Crystal record: W2TaC3 (P-6m2)

This crystal was built from W2MoC3 (P-6m2; itself made from WC by substitution) by replacing Mo by Ta.

The DFT code relaxed the cell in PBEsol, with the DFT code's soft PAW datasets, plane waves to 420 eV, Gaussian smearing of 0.1 eV. A copy was also relaxed with the machine-learned potential SevenNet-0.

Computing times, on virtual CPUs of a shared Intel Xeon (Granite Rapids) server
Method | k-points | One run
PBEsol | 14×14×4 | 29 s on 1 CPU
r2SCAN | 14×14×4 | 20 s on 1 CPU
SevenNet-0 | n/a | under 1 s on 1 CPU
One run is the wall time to compute the 6-atom cell from scratch, at fixed geometry with those k-points, plus any analysis of its bands, orbitals and charges, which differs between methods.

The formation energy's elemental references include diamond-cubic C. The plasma energy is the unscreened one, from the bands' slopes on the Fermi surface, which was sampled on a fine grid of its own, and not on the k-mesh. It is not the plasmon's energy, which is shifted by transitions between bands. Among metals that have been measured, Drude fits to optical data mostly come within 10% of such values for simple and noble metals. They are up to about 40% lower for transition metals and their compounds, and lower still for strongly correlated ones. The mean over directions is a root mean square, and can be far from the value in any one direction: here the values in the basal plane and along c differ by a factor of up to 2.2. Spin-orbit coupling can matter with Ta and W: in tests on metals with 5d elements, it lowered the plasma energy by 5% typically and 17% at most. The resistivity is only the part that phonons cause in a perfect, ordered crystal, by the Boltzmann equation with harmonic phonons and no thermal expansion. In tests, half of 39 compounds measured 1.2 to 2 times PBEsol's, in part from their defects. A third measured more, carbides often several times as much, and a few somewhat less. Spin-orbit coupling is left out, and can matter with Ta or W: in tests with Ta, W, Re, Ir and Pt, leaving it out put the resistivity 4 to 36% low. The mean over directions is the inverse of the mean conductivity, and is near a polycrystal's value.

data_W2TaC3
_symmetry_space_group_name_H-M 'P-6m2'
_symmetry_Int_Tables_number 187
_cell_length_a 2.934
_cell_length_b 2.934
_cell_length_c 8.529
_cell_angle_alpha 90
_cell_angle_beta 90
_cell_angle_gamma 120
loop_
_atom_site_label
_atom_site_fract_x
_atom_site_fract_y
_atom_site_fract_z
C1 0.6667 0.3333 0.1747
C2 0.6667 0.3333 0.5
Ta1 0 0 0
W1 0 0 0.3346

Formation energy (eV/atom): PBEsol gives −0.256, SevenNet-0 gives −0.120
Volume per atom (Å³): PBEsol gives 10.60, SevenNet-0 gives 10.98
Resistivity from phonons at 300 K (mean over directions), in μΩ cm: PBEsol gives 24.0
Drude plasma energy (mean over directions), in eV: PBEsol gives 4.06

It has no band gap in PBEsol, and the states at the Fermi level are mainly Ta d and W d.

At 0 K, PBEsol finds no imaginary vibration in a supercell of 108 atoms.